C5F2BrI2N (P21/c)

C5F2BrI2N was derived from C5H2BrI2N (P21/c) by replacing H by F.

Method
The DFT code relaxed the cell in rVV10, with the DFT code's soft PAW datasets, plane waves to 420 eV, Gaussian smearing of 0.02 eV. A copy was also relaxed with the hybrid HSE06+D3(BJ).

Computing times, on virtual CPUs of a shared Intel Xeon server
Method | k-points | One run
rVV10 | 4×2×2 | 2.8 min on 2 CPUs
r2SCAN+D3(BJ) | 4×2×2 | 70 s on 4 CPUs
DD-PBE0+SOC | 2×1×1 | 2.1 min on 8 CPUs
HSE06+D3(BJ) | 3×2×2 | 1.7 min on 6 CPUs
One run is the wall time to compute the 44-atom cell from scratch, at fixed geometry with those k-points, plus any analysis of its bands, orbitals and charges, which differs between methods. One run of DD-PBE0+SOC leaves out the run for its permittivity. Semilocal runs correct the energies, forces and stresses of HSE06+D3(BJ) for a coarse k-mesh, and a single run's time leaves them out.

Spin-orbit coupling is left out of the properties listed below, though the crystal holds I. The formation energy's elemental references include the Br2 molecule, diamond-cubic C and the I2 molecule. HSE06+D3(BJ): In tests on layered crystals, this functional made a layer's own lattice about 1% too small, and put the layers about 3% too close. The HSE06+D3(BJ) k-mesh is coarse, which can put its gap about 0.05 eV off.

Structure
data_C5F2BrI2N
_symmetry_space_group_name_H-M 'P21/c'
_symmetry_Int_Tables_number 14
_cell_length_a 7.092
_cell_length_b 13.155
_cell_length_c 10.658
_cell_angle_alpha 90
_cell_angle_beta 120.47
_cell_angle_gamma 90
loop_
_atom_site_label
_atom_site_fract_x
_atom_site_fract_y
_atom_site_fract_z
F1 0.4326 0.4167 0.2023
F2 0.0414 0.6685 0.3432
C1 0.5802 0.4498 0.3369
C2 0.3983 0.0539 0.1336
C3 0.2457 0.4175 0.4894
C4 0.1241 0.4923 0.384
C5 0.8395 0.0925 0.0658
N1 0.3039 0.878 0.068
Br1 0.2024 0.2781 0.4381
I1 0.5793 0.1616 0.2981
I2 0.098 0.9606 0.3391

Properties
Property | Method and value
Band gap (eV) | rVV10 gives 2.77, HSE06+D3(BJ) gives 4.09
Formation energy (eV/atom) | rVV10 gives −0.325, HSE06+D3(BJ) gives −0.280
Volume per atom (Å³) | rVV10 gives 19.48, HSE06+D3(BJ) gives 19.97
Harmonic-mean electron mass (m_e) | rVV10 gives 1.777, HSE06+D3(BJ) gives 2.013

In rVV10 the gap is nearly direct; the valence edge is mainly I p and C p; the conduction edge is mainly I p and C p. The machine-learned potential SevenNet-l3i5+D3(BJ) has no result, as it relaxes the crystal to another structure.

Stability
At 0 K, rVV10 finds a vibration that is very soft or unstable.